Computed properties of Ga3Sc2InN6 (P3m1)

Ga3Sc2InN6 was derived from Y3Sc2InN6 (P3m1; itself made from ScN by substitution) by replacing Y by Ga.

How was it computed?
The geometry is from PBE (Quantum ESPRESSO, 80 Ry cutoff) under symmetry constraints. Single-point runs followed with the hybrid HSE06 (VASP).

Computing times, on virtual CPUs of a shared server
Method | k-points | One run
PBE (Quantum ESPRESSO) | 9×9×2 | 2 min on 8 CPUs
HSE06 (VASP) | 5×5×1 | not given
One run is the wall time to compute the 12-atom cell from scratch, at fixed geometry with those k-points, plus any analysis of its bands, orbitals and charges, which differs between methods.

A machine-learned potential finds that this structure, once disturbed, distorts and gains at least 51 meV per atom. The HSE06 k-mesh misses a band edge, which was reached by a step of 0.43 eV along the PBE bands.

Where are the atoms?
data_Ga3Sc2InN6
_symmetry_space_group_name_H-M 'P3m1'
_symmetry_Int_Tables_number 156
_cell_length_a 3.142
_cell_length_b 3.142
_cell_length_c 15.294
_cell_angle_alpha 90
_cell_angle_beta 90
_cell_angle_gamma 120
loop_
_atom_site_label
_atom_site_fract_x
_atom_site_fract_y
_atom_site_fract_z
N1 0.6667 0.3333 0.0793
N2 0 0 0.2657
N3 0.3333 0.6667 0.423
N4 0.6667 0.3333 0.5826
N5 0 0 0.7405
N6 0.3333 0.6667 0.9103
Sc1 0 0 0.9961
Sc2 0.6667 0.3333 0.8241
Ga1 0.6667 0.3333 0.3428
Ga2 0 0 0.5022
Ga3 0.3333 0.6667 0.6621
In1 0.3333 0.6667 0.1714

What does the calculation predict?
Property | Method and value
Band gap (eV) | PBE gives 0.69, HSE06 gives 1.81
Formation energy (eV/atom) | PBE gives −0.542
Volume per atom (Å³) | PBE gives 10.90

In PBE the gap is indirect; the valence edge is mainly N p; the conduction edge is mainly Ga s and Sc d. The machine-learned potential PET-OMat-S+D3(BJ) disagrees on the formation energy, giving −0.743 eV/atom.

What is known of its stability?
At 0 K, the machine-learned potential PET-OMat-S+D3(BJ) finds no imaginary vibration in a supercell of 48 atoms.